Relaxed structures: IrPt3

In IrPt3, one Ir atom in 8 was replaced by Ni or Rh. All runs used one cell of 32 atoms, in which the atoms and the lattice relaxed.

IrPt3 (Pm-3m), relaxed in vdW-DF3-opt1 (Quantum ESPRESSO):
{"group": "Pm-3m", "cell": {"a": 3.911}, "sites": [["Ir", "1a", 0, 0, 0], ["Pt", "3c", 0, 0.5, 0.5]]}

IrPt3 (Pm-3m), relaxed in r2SCAN+rVV10 (our DFT code):
{"group": "Pm-3m", "cell": {"a": 3.901}, "sites": [["Ir", "1a", 0, 0, 0], ["Pt", "3c", 0, 0.5, 0.5]]}

Ni substituting for Ir in IrPt3 (Pm-3m), 1 in 8, relaxed in r2SCAN (our DFT code):
{"group": "Pm-3m", "cell": {"a": 7.815}, "sites": [["Ir", "1b", 0.5, 0.5, 0.5], ["Ir", "3c", 0, 0.5, 0.5], ["Ir", "3d", 0, 0, 0.5], ["Ni", "1a", 0, 0, 0], ["Pt", "12i", 0, 0.2488, 0.2488], ["Pt", "12j", 0.2497, 0.2497, 0.5]]}

Ni substituting for Ir in IrPt3 (Pm-3m), 1 in 8, relaxed in PBEsol (our DFT code):
{"group": "Pm-3m", "cell": {"a": 7.776}, "sites": [["Ir", "1b", 0.5, 0.5, 0.5], ["Ir", "3c", 0, 0.5, 0.5], ["Ir", "3d", 0, 0, 0.5], ["Ni", "1a", 0, 0, 0], ["Pt", "12i", 0, 0.2487, 0.2487], ["Pt", "12j", 0.2497, 0.2497, 0.5]]}

Ni substituting for Ir in IrPt3 (Pm-3m), 1 in 8, relaxed in vdW-DF3-opt1 (Quantum ESPRESSO):
{"group": "Pm-3m", "cell": {"a": 7.806}, "sites": [["Ir", "1b", 0.5, 0.5, 0.5], ["Ir", "3c", 0, 0.5, 0.5], ["Ir", "3d", 0, 0, 0.5], ["Ni", "1a", 0, 0, 0], ["Pt", "12i", 0, 0.2486, 0.2486], ["Pt", "12j", 0.2497, 0.2497, 0.5]]}

Ni substituting for Ir in IrPt3 (Pm-3m), 1 in 8, relaxed in r2SCAN+rVV10 (our DFT code):
{"group": "Pm-3m", "cell": {"a": 7.787}, "sites": [["Ir", "1b", 0.5, 0.5, 0.5], ["Ir", "3c", 0, 0.5, 0.5], ["Ir", "3d", 0, 0, 0.5], ["Ni", "1a", 0, 0, 0], ["Pt", "12i", 0, 0.2487, 0.2487], ["Pt", "12j", 0.2497, 0.2497, 0.5]]}

Rh substituting for Ir in IrPt3 (Pm-3m), 1 in 8, relaxed in r2SCAN (our DFT code):
{"group": "Pm-3m", "cell": {"a": 7.828}, "sites": [["Ir", "1b", 0.5, 0.5, 0.5], ["Ir", "3c", 0, 0.5, 0.5], ["Ir", "3d", 0, 0, 0.5], ["Pt", "12i", 0, 0.2503, 0.2503], ["Pt", "12j", 0.25, 0.25, 0.5], ["Rh", "1a", 0, 0, 0]]}

Rh substituting for Ir in IrPt3 (Pm-3m), 1 in 8, relaxed in PBEsol (our DFT code):
{"group": "Pm-3m", "cell": {"a": 7.789}, "sites": [["Ir", "1b", 0.5, 0.5, 0.5], ["Ir", "3c", 0, 0.5, 0.5], ["Ir", "3d", 0, 0, 0.5], ["Pt", "12i", 0, 0.2502, 0.2502], ["Pt", "12j", 0.25, 0.25, 0.5], ["Rh", "1a", 0, 0, 0]]}

Rh substituting for Ir in IrPt3 (Pm-3m), 1 in 8, relaxed in vdW-DF3-opt1 (Quantum ESPRESSO):
{"group": "Pm-3m", "cell": {"a": 7.82}, "sites": [["Ir", "1b", 0.5, 0.5, 0.5], ["Ir", "3c", 0, 0.5, 0.5], ["Ir", "3d", 0, 0, 0.5], ["Pt", "12i", 0, 0.2501, 0.2501], ["Pt", "12j", 0.25, 0.25, 0.5], ["Rh", "1a", 0, 0, 0]]}

Rh substituting for Ir in IrPt3 (Pm-3m), 1 in 8, relaxed in r2SCAN+rVV10 (our DFT code):
{"group": "Pm-3m", "cell": {"a": 7.8}, "sites": [["Ir", "1b", 0.5, 0.5, 0.5], ["Ir", "3c", 0, 0.5, 0.5], ["Ir", "3d", 0, 0, 0.5], ["Pt", "12i", 0, 0.2502, 0.2502], ["Pt", "12j", 0.25, 0.25, 0.5], ["Rh", "1a", 0, 0, 0]]}
